Ag2BiNbO6 (R3)

This crystal was built from Li2TaNbO6 (R3; itself made from LiNbO3 by substitution) by replacing Ta by Bi, then replacing Li by Ag.

How was it computed?
The geometry is from PBEsol (VASP, 520 eV cutoff) under symmetry constraints. Values from the machine-learned potential MACE-MPA-0 follow a separate relaxation.

Computing times, on virtual CPUs of a shared server
Method | k-points | One run
PBEsol (VASP) | 7×7×7 | 3.8 min on 4 CPUs
r2SCAN (VASP) | 7×7×7 | 11 min on 4 CPUs
MACE-MPA-0 | n/a | under 1 s on 1 CPU
One run is the wall time to compute the 10-atom cell from scratch, at fixed geometry with those k-points, plus any analysis of its bands, orbitals and charges, which differs between methods.

A machine-learned potential finds that this structure, once disturbed, distorts and gains at least 29 meV per atom. The density of states is a broadened average over interpolated bands, and can be 20% or more from the value at the Fermi level itself.

What does the calculation predict?
Formation energy (eV/atom): PBEsol gives −1.242, MACE-MPA-0 gives −1.308
Volume per atom (Å³): PBEsol gives 13.60, MACE-MPA-0 gives 14.36
Density of states within 0.4 eV of E_F (states/eV per atom): PBEsol gives 0.48

It has no band gap in PBEsol, and the states at the Fermi level are mainly O p and Ag d.

What is known of its stability?
At 0 K, MACE-MPA-0 finds it unstable, with imaginary vibration at the zone centre (down to 75i cm⁻¹).

Where are the atoms?
The crystal is trigonal (R3). Its primitive cell in JSON:
{"lattice_angstrom": [[0.0, 3.1707, -5.2071], [2.7459, -1.5854, -5.2071], [-2.7459, -1.5854, -5.2071]], "species": ["Ag", "Ag", "O", "O", "O", "O", "O", "O", "Nb", "Bi"], "fractional": [[0.6991, 0.6991, 0.6991], [0.2096, 0.2096, 0.2096], [0.2645, 0.6518, 0.933], [0.6518, 0.933, 0.2645], [0.933, 0.2645, 0.6518], [0.3908, 0.0925, 0.816], [0.816, 0.3908, 0.0925], [0.0925, 0.816, 0.3908], [0.0055, 0.0055, 0.0055], [0.4936, 0.4936, 0.4936]]}